Crystal record: Sm3Co2Cu2P4 (P-3m1)

The starting structure is that of Ca3Cu2Zn2P4 (P-3m1), with Ca replaced by Sm, Cu replaced by Co, and Zn replaced by Cu.

Method
VASP relaxed the atoms and the lattice in PBE, with PBE PAW potentials (P, Co, Cu, Sm_3), a 520 eV cutoff, Gaussian smearing of 0.1 eV and 8×8×2 k-points along the computed cell's own vectors. The spins are collinear and spin–orbit coupling is left out, so no moment has an orbital part. An atom's moment is the part within a sphere round it, so the atoms' moments needn't add up to the cell's. In a test, such moments on V to Ni lay typically 0.2 to 0.4 μB from measured ordered moments. In a test, a search of spin orders like the one below ended with antiparallel spins for three in four known antiferromagnets, and with parallel ones for seven in eight ferromagnets.

Computing times, on virtual CPUs of a shared Intel Xeon server
Method | k-points | Work | Runs | Total CPU time
PBE (VASP) | 8×8×2 | 1 cell of 11 atoms, relaxed | 7 | 6.8 h
A total includes any relaxation, mostly from another method's geometry, and further runs for band edges, spin states, other properties or references, whose cells and meshes can differ.

The 4f electrons of Sm are frozen in the core, as in Sm³⁺, so no computed moment includes theirs. By Hund's rules the free ion has 0.71 μB, from spin and orbit together, and a crystal's field can lower that. The PBE formation energy is against the pure elements, each relaxed by the same method, and has no fitted corrections. In a test on known compounds, such values lay typically 0.05 eV per atom from measured enthalpies, and over 0.18 in one case of ten. It doesn't show whether the crystal is stable against other compounds.

Structure
The crystal is trigonal, P-3m1 (No. 164), with a = 3.924 Å, c = 14.560 Å. These and the sites are of the conventional cell, and the computed one has 11 atoms.

Element | Site | Position | Spin moment in PBE, without the 4f electrons of Sm (μB)
P | 2d | 1/3, 2/3, 0.1387 | 0.03
P | 2d | 2/3, 1/3, 0.3987 | 0.01
Co | 2d | 2/3, 1/3, 0.1393 | 0.51
Cu | 2d | 1/3, 2/3, 0.4370 | 0.01
Sm | 2c | 0, 0, 0.2774 | 0.00
Sm | 1a | 0, 0, 0 | −0.03

Results
Property | Method and value
Net spin moment of the 11-atom cell, without the 4f electrons of Sm | PBE gives 1.14 μB
Formation energy | PBE gives −0.885 eV/atom
Volume | PBE gives 17.65 Å³ per atom

In PBE the state given has parallel spins, and no gap or one of under 0.1 eV. Its spins started with sizes of 2.5 μB on Co. The crystal was first relaxed from a start with parallel spins, and two other patterns of signs were then tried at that geometry. The first state is the one given. The nearest other had antiparallel spins that cancel, and lay 4 meV per atom of Co above it. So small a difference leaves the true order open. The relaxation kept the symmetry of the atoms and their starting spins. Any distortions of under 0.02 Å were then averaged out.